Relaxed structures: Fe2RhAu

In Fe2RhAu, one Au atom in 8 was replaced by Cu, Ga or Ag. All runs used one cell of 32 atoms, in which the atoms and the lattice relaxed.

Fe2RhAu (P4/mmm), spin-polarized, relaxed in r2SCAN:
{"group": "P4/mmm", "cell": {"a": 3.885, "c": 3.723}, "sites": [["Au", "1c", 0.5, 0.5, 0], ["Fe", "2e", 0, 0.5, 0.5], ["Rh", "1a", 0, 0, 0]]}

Fe2RhAu (P4/mmm), spin-polarized, relaxed in HSE06 (doubtful: the cells may be in different spin or electronic states, so their differences needn't come from the stated change):
{"group": "P4/mmm", "cell": {"a": 3.909, "c": 3.746}, "sites": [["Au", "1c", 0.5, 0.5, 0], ["Fe", "2e", 0, 0.5, 0.5], ["Rh", "1a", 0, 0, 0]]}

Fe2RhAu (P4/mmm), spin-polarized, relaxed in HSE12 (doubtful: it relaxed to a cell whose proportions differ from the given one's by over 8%):
{"group": "P4/mmm", "cell": {"a": 4.087, "c": 3.553}, "sites": [["Au", "1c", 0.5, 0.5, 0], ["Fe", "2e", 0, 0.5, 0.5], ["Rh", "1a", 0, 0, 0]]}

Cu substituting for Au in Fe2RhAu (P4/mmm), 1 in 8, spin-polarized, relaxed in r2SCAN:
{"group": "I4/mmm", "cell": {"a": 7.723, "c": 14.882}, "sites": [["Au", "2a", 0, 0, 0], ["Au", "4c", 0, 0.5, 0], ["Au", "4d", 0, 0.5, 0.25], ["Au", "4e", 0, 0, 0.2493], ["Cu", "2b", 0, 0, 0.5], ["Fe", "16n", 0, 0.244, 0.3768], ["Fe", "16n", 0, 0.2507, 0.1248], ["Rh", "8f", 0.25, 0.25, 0.25], ["Rh", "8h", 0.2449, 0.2449, 0.5]]}

Cu substituting for Au in Fe2RhAu (P4/mmm), 1 in 8, spin-polarized, relaxed in PBEsol:
{"group": "I4/mmm", "cell": {"a": 7.582, "c": 14.856}, "sites": [["Au", "2a", 0, 0, 0], ["Au", "4c", 0, 0.5, 0], ["Au", "4d", 0, 0.5, 0.25], ["Au", "4e", 0, 0, 0.2492], ["Cu", "2b", 0, 0, 0.5], ["Fe", "16n", 0, 0.2446, 0.3767], ["Fe", "16n", 0, 0.2508, 0.1247], ["Rh", "8f", 0.25, 0.25, 0.25], ["Rh", "8h", 0.2447, 0.2447, 0.5]]}

Cu substituting for Au in Fe2RhAu (P4/mmm), 1 in 8, spin-polarized, relaxed in HSE06 (doubtful: the cells may be in different spin or electronic states, so their differences needn't come from the stated change):
{"group": "I4/mmm", "cell": {"a": 7.88, "c": 14.781}, "sites": [["Au", "2a", 0, 0, 0], ["Au", "4c", 0, 0.5, 0], ["Au", "4d", 0, 0.5, 0.25], ["Au", "4e", 0, 0, 0.2566], ["Cu", "2b", 0, 0, 0.5], ["Fe", "16n", 0, 0.2474, 0.1254], ["Fe", "16n", 0, 0.2541, 0.3764], ["Rh", "8f", 0.25, 0.25, 0.25], ["Rh", "8h", 0.2401, 0.2401, 0.5]]}

Cu substituting for Au in Fe2RhAu (P4/mmm), 1 in 8, spin-polarized, relaxed in HSE12 (doubtful: the cells may be in different spin or electronic states, so their differences needn't come from the stated change):
{"group": "I4/mmm", "cell": {"a": 7.982, "c": 14.599}, "sites": [["Au", "2a", 0, 0, 0], ["Au", "4c", 0, 0.5, 0], ["Au", "4d", 0, 0.5, 0.25], ["Au", "4e", 0, 0, 0.2541], ["Cu", "2b", 0, 0, 0.5], ["Fe", "16n", 0, 0.2489, 0.1246], ["Fe", "16n", 0, 0.2531, 0.3754], ["Rh", "8f", 0.25, 0.25, 0.25], ["Rh", "8h", 0.2389, 0.2389, 0.5]]}

Ga substituting for Au in Fe2RhAu (P4/mmm), 1 in 8, spin-polarized, relaxed in r2SCAN:
{"group": "I4/mmm", "cell": {"a": 7.689, "c": 15.082}, "sites": [["Au", "2a", 0, 0, 0], ["Au", "4c", 0, 0.5, 0], ["Au", "4d", 0, 0.5, 0.25], ["Au", "4e", 0, 0, 0.2488], ["Fe", "16n", 0, 0.2471, 0.3747], ["Fe", "16n", 0, 0.2509, 0.1248], ["Ga", "2b", 0, 0, 0.5], ["Rh", "8f", 0.25, 0.25, 0.25], ["Rh", "8h", 0.2435, 0.2435, 0.5]]}

Ga substituting for Au in Fe2RhAu (P4/mmm), 1 in 8, spin-polarized, relaxed in PBEsol:
{"group": "I4/mmm", "cell": {"a": 7.558, "c": 15.02}, "sites": [["Au", "2a", 0, 0, 0], ["Au", "4c", 0, 0.5, 0], ["Au", "4d", 0, 0.5, 0.25], ["Au", "4e", 0, 0, 0.2484], ["Fe", "16n", 0, 0.2468, 0.3749], ["Fe", "16n", 0, 0.251, 0.1247], ["Ga", "2b", 0, 0, 0.5], ["Rh", "8f", 0.25, 0.25, 0.25], ["Rh", "8h", 0.2441, 0.2441, 0.5]]}

Ga substituting for Au in Fe2RhAu (P4/mmm), 1 in 8, spin-polarized, relaxed in HSE06 (doubtful: the cells may be in different spin or electronic states, so their differences needn't come from the stated change):
{"group": "I4/mmm", "cell": {"a": 7.742, "c": 15.185}, "sites": [["Au", "2b", 0, 0, 0.5], ["Au", "4c", 0, 0.5, 0], ["Au", "4d", 0, 0.5, 0.25], ["Au", "4e", 0, 0, 0.2507], ["Fe", "16n", 0, 0.2489, 0.1259], ["Fe", "16n", 0, 0.2509, 0.3751], ["Ga", "2a", 0, 0, 0], ["Rh", "8f", 0.25, 0.25, 0.25], ["Rh", "8h", 0.2418, 0.2418, 0]]}

Ga substituting for Au in Fe2RhAu (P4/mmm), 1 in 8, spin-polarized, relaxed in HSE12 (doubtful: the cells may be in different spin or electronic states, so their differences needn't come from the stated change):
{"group": "I4/mmm", "cell": {"a": 7.886, "c": 14.993}, "sites": [["Au", "2a", 0, 0, 0], ["Au", "4c", 0, 0.5, 0], ["Au", "4d", 0, 0.5, 0.25], ["Au", "4e", 0, 0, 0.2541], ["Fe", "16n", 0, 0.2479, 0.1246], ["Fe", "16n", 0, 0.2567, 0.3728], ["Ga", "2b", 0, 0, 0.5], ["Rh", "8f", 0.25, 0.25, 0.25], ["Rh", "8h", 0.2329, 0.2329, 0.5]]}

Ag substituting for Au in Fe2RhAu (P4/mmm), 1 in 8, spin-polarized, relaxed in r2SCAN:
{"group": "I4/mmm", "cell": {"a": 7.766, "c": 14.894}, "sites": [["Ag", "2b", 0, 0, 0.5], ["Au", "2a", 0, 0, 0], ["Au", "4c", 0, 0.5, 0], ["Au", "4d", 0, 0.5, 0.25], ["Au", "4e", 0, 0, 0.252], ["Fe", "16n", 0, 0.2489, 0.1252], ["Fe", "16n", 0, 0.2513, 0.3752], ["Rh", "8f", 0.25, 0.25, 0.25], ["Rh", "8h", 0.2493, 0.2493, 0.5]]}

Ag substituting for Au in Fe2RhAu (P4/mmm), 1 in 8, spin-polarized, relaxed in PBEsol:
{"group": "I4/mmm", "cell": {"a": 7.622, "c": 14.874}, "sites": [["Ag", "2a", 0, 0, 0], ["Au", "2b", 0, 0, 0.5], ["Au", "4c", 0, 0.5, 0], ["Au", "4d", 0, 0.5, 0.25], ["Au", "4e", 0, 0, 0.2493], ["Fe", "16n", 0, 0.2497, 0.375], ["Fe", "16n", 0, 0.2505, 0.1249], ["Rh", "8f", 0.25, 0.25, 0.25], ["Rh", "8h", 0.2493, 0.2493, 0]]}

Ag substituting for Au in Fe2RhAu (P4/mmm), 1 in 8, spin-polarized, relaxed in HSE06 (doubtful: the cells may be in different spin or electronic states, so their differences needn't come from the stated change):
{"group": "I4/mmm", "cell": {"a": 7.924, "c": 14.782}, "sites": [["Ag", "2a", 0, 0, 0], ["Au", "2b", 0, 0, 0.5], ["Au", "4c", 0, 0.5, 0], ["Au", "4d", 0, 0.5, 0.25], ["Au", "4e", 0, 0, 0.2423], ["Fe", "16n", 0, 0.2469, 0.3743], ["Fe", "16n", 0, 0.2578, 0.1247], ["Rh", "8f", 0.25, 0.25, 0.25], ["Rh", "8h", 0.2453, 0.2453, 0]]}

Ag substituting for Au in Fe2RhAu (P4/mmm), 1 in 8, spin-polarized, relaxed in HSE12 (doubtful: the cells may be in different spin or electronic states, so their differences needn't come from the stated change):
{"group": "I4/mmm", "cell": {"a": 8.046, "c": 14.541}, "sites": [["Ag", "2b", 0, 0, 0.5], ["Au", "2a", 0, 0, 0], ["Au", "4c", 0, 0.5, 0], ["Au", "4d", 0, 0.5, 0.25], ["Au", "4e", 0, 0, 0.2555], ["Fe", "16n", 0, 0.2476, 0.1248], ["Fe", "16n", 0, 0.2565, 0.3744], ["Rh", "8f", 0.25, 0.25, 0.25], ["Rh", "8h", 0.2442, 0.2442, 0.5]]}
